Magnetic moments of Mn3AsF12 (Im-3m)

The starting structure is that of Cu3PF12 (Im-3m), with Cu replaced by Mn, and P replaced by As.

Method
VASP relaxed the atoms and the lattice in PBE+U, with PBE PAW potentials (F, Mn_pv, As), a 520 eV cutoff, Gaussian smearing of 0.05 eV, U = 3.9 eV on Mn d and 4×4×4 k-points along the computed cell's own vectors. r2SCAN was run once at that geometry, with no U, from the same starting spins. The spins are collinear and spin–orbit coupling is left out, so no moment has an orbital part. An atom's moment is the part within a sphere round it, so the atoms' moments needn't add up to the cell's. In a test, such moments on V to Ni lay typically 0.2 to 0.4 μB from measured ordered moments. In a test, a search of spin orders like the one below ended with antiparallel spins for three in four known antiferromagnets, and with parallel ones for seven in eight ferromagnets.

Computing times, on virtual CPUs of a shared Intel Xeon server
Method | k-points | Work | Runs | Total CPU time
PBE+U (VASP) | 4×4×4 | 1 cell of 16 atoms, relaxed | 4 | 59 min
r2SCAN (VASP) | 4×4×4 | 1 cell of 16 atoms, fixed geometry | 1 | 25 min
A total includes any relaxation, mostly from another method's geometry, and further runs for band edges, spin states, other properties or references, whose cells and meshes can differ.

A machine-learned potential finds that the relaxed structure, once disturbed, distorts and gains about 8 meV per atom or more. In a metal, r2SCAN tends to overstate moments. The PBE+U formation energy is against the pure elements, each relaxed by the same method but with no U on Mn. It includes the fitted corrections of Wang et al. (2021) that the Materials Project uses: −0.462 eV for each F and −1.668 eV for each Mn. In a test on known compounds, such values lay typically 0.05 eV per atom from measured enthalpies, and over 0.18 in one case of ten. It doesn't show whether the crystal is stable against other compounds.

Structure
The crystal is cubic, Im-3m (No. 229), with a = 8.026 Å. These and the sites are of the conventional cell, and the computed one has 16 atoms.

Element | Site | Position | Spin moment in PBE+U (μB) | Spin moment in r2SCAN (μB)
F | 12d | 0, 1/4, 1/2 | 0.00 | 0.03
F | 12e | 0, 0, 0.2200 | 0.01 | 0.02
Mn | 6b | 0, 0, 1/2 | 4.46 | 4.37
As | 2a | 0, 0, 0 | 0.04 | 0.06

Results
Net spin moment of the 16-atom cell: PBE+U gives 14.00 μB, r2SCAN gives 14.00 μB
Formation energy: PBE+U gives −2.723 eV/atom
Volume: PBE+U gives 16.15 Å³ per atom

In PBE+U the state given has parallel spins, and no gap or one of under 0.1 eV. Its spins started with sizes of 5 μB on Mn. The crystal was first relaxed from a start with parallel spins, and one other pattern of signs was then tried at that geometry. The first state is the one given. The other had antiparallel spins that don't cancel, with a net moment of 4.50 μB for this cell, and lay 111 meV per atom of Mn above it. An order that wasn't tried may lie lower. The relaxation kept the symmetry of the atoms and their starting spins. Any distortions of under 0.02 Å were then averaged out.